Monoclinic Na3PS2Se2 from first principles

Na3PS2Se2 was modelled from Na3PS2Se2 (Ccc2; itself made from Na3PS4 by substitution) by rearranging the S and Se atoms into a pattern of space group Cc.

Method
PBEsol: plane-wave DFT (VASP), gave the structure
HSEsol: hybrid DFT (VASP), at the PBEsol geometry
MACE-MPA-0: machine-learned potential, relaxed for itself

Computing times, on virtual CPUs of a shared server
Method | k-points | One run
PBEsol (VASP) | 4×4×4 | 4 min on 1 CPU
LAK (VASP) | 4×4×4 | 6.7 min on 2 CPUs
HSEsol (VASP) | 2×2×2 | 6.8 min on 2 CPUs
One run is the wall time to compute the 16-atom cell from scratch, at fixed geometry with those k-points, plus any analysis of its bands, orbitals and charges, which differs between methods.

The formation energy's elemental references include orthorhombic P and the S8 molecule.

Structure
The crystal is monoclinic (Cc). Its primitive cell in extended XYZ format, in Å:
16
Lattice="-5.0927 4.9692 0.092 5.0927 4.9692 -0.092 0.127 0 -7.0678" pbc="T T T"
Na -0.182 9.602 -0.029
Na 0.139 4.984 -3.274
Na -0.118 0.336 -3.563
Na 0.202 4.954 -6.808
Na -2.702 2.852 -3.532
Na -2.766 7.086 0.001
P -2.515 2.526 -0.001
P -2.452 7.412 -3.535
S -2.514 5.663 -2.455
S -2.45 4.276 -5.989
S 0.904 7.329 -1.267
S 0.967 2.609 -4.801
Se 2.764 5.78 -5.743
Se 2.7 4.158 -2.209
Se -0.668 2.506 -1.275
Se -0.604 7.432 -4.808

Properties
Property | Method and value
Band gap (eV) | PBEsol gives 1.46, HSEsol gives 2.46
Formation energy (eV/atom) | PBEsol gives −0.822, MACE-MPA-0 gives −0.829
Volume per atom (Å³) | PBEsol gives 22.35, MACE-MPA-0 gives 23.77
Bulk modulus (GPa) | MACE-MPA-0 gives 21

In PBEsol the gap is direct in this ordered cell; the valence edge is mainly Se p and S p; the conduction edge is mainly P s, Se p and S p.

Stability
At 0 K, MACE-MPA-0 finds no imaginary vibration at the zone centre. In PBEsol another ordering, of space group Fmm2, lies 3 meV/atom lower.